Relaxed structures: CaAl2B2O7

In CaAl2B2O7, every Ca atom was replaced by Mg or Sr. Each began in the structure of CaAl2B2O7, and the atoms and the lattice relaxed within its symmetry.

CaAl2B2O7 (R32), relaxed in PBEsol (VASP):
{"group": "R32", "cell": {"a": 4.811, "c": 23.594}, "sites": [["Al", "6c", 0, 0, 0.4286], ["B", "6c", 0, 0, 0.2679], ["Ca", "3a", 0, 0, 0], ["O", "3b", 0, 0, 0.5], ["O", "18f", 0.0316, 0.3991, 0.9365]]}

CaAl2B2O7 (R32), relaxed in N12 (VASP):
{"group": "R32", "cell": {"a": 4.779, "c": 23.396}, "sites": [["Al", "6c", 0, 0, 0.4289], ["B", "6c", 0, 0, 0.2676], ["Ca", "3a", 0, 0, 0], ["O", "3b", 0, 0, 0.5], ["O", "18f", 0.0314, 0.4034, 0.9361]]}

MgAl2B2O7 (R32), relaxed in PBEsol (VASP):
{"group": "R32", "cell": {"a": 4.658, "c": 22.722}, "sites": [["Al", "6c", 0, 0, 0.426], ["B", "6c", 0, 0, 0.2724], ["Mg", "3a", 0, 0, 0], ["O", "3b", 0, 0, 0.5], ["O", "18f", 0.0045, 0.298, 0.2735]]}

MgAl2B2O7 (R32), relaxed in N12 (VASP):
{"group": "R32", "cell": {"a": 4.619, "c": 22.513}, "sites": [["Al", "6c", 0, 0, 0.4262], ["B", "6c", 0, 0, 0.2722], ["Mg", "3a", 0, 0, 0], ["O", "3b", 0, 0, 0.5], ["O", "18f", 0.0078, 0.2983, 0.2733]]}

SrAl2B2O7 (R32), relaxed in r2SCAN (VASP):
{"group": "R32", "cell": {"a": 4.91, "c": 24.09}, "sites": [["Al", "6c", 0, 0, 0.4303], ["B", "6c", 0, 0, 0.2651], ["O", "3b", 0, 0, 0.5], ["O", "18f", 0.0289, 0.4222, 0.9342], ["Sr", "3a", 0, 0, 0]]}

SrAl2B2O7 (R32), relaxed in N12 (VASP):
{"group": "R32", "cell": {"a": 4.88, "c": 23.891}, "sites": [["Al", "6c", 0, 0, 0.4303], ["B", "6c", 0, 0, 0.2651], ["O", "3b", 0, 0, 0.5], ["O", "18f", 0.0294, 0.4237, 0.9341], ["Sr", "3a", 0, 0, 0]]}

SrAl2B2O7 (R32), held on the lattice of CaAl2B2O7, relaxed in r2SCAN (VASP):
{"group": "R32", "cell": {"a": 4.81, "c": 23.6}, "sites": [["Al", "6c", 0, 0, 0.4299], ["B", "6c", 0, 0, 0.2652], ["O", "3b", 0, 0, 0.5], ["O", "18f", 0.0291, 0.4119, 0.9343], ["Sr", "3a", 0, 0, 0]]}

SrAl2B2O7 (R32), held on the lattice of CaAl2B2O7, relaxed in PBEsol (VASP):
{"group": "R32", "cell": {"a": 4.811, "c": 23.593}, "sites": [["Al", "6c", 0, 0, 0.4296], ["B", "6c", 0, 0, 0.2656], ["O", "3b", 0, 0, 0.5], ["O", "18f", 0.0298, 0.4085, 0.9346], ["Sr", "3a", 0, 0, 0]]}

SrAl2B2O7 (R32), held on the lattice of CaAl2B2O7, relaxed in N12 (VASP):
{"group": "R32", "cell": {"a": 4.779, "c": 23.396}, "sites": [["Al", "6c", 0, 0, 0.4298], ["B", "6c", 0, 0, 0.2653], ["O", "3b", 0, 0, 0.5], ["O", "18f", 0.0296, 0.4132, 0.9343], ["Sr", "3a", 0, 0, 0]]}
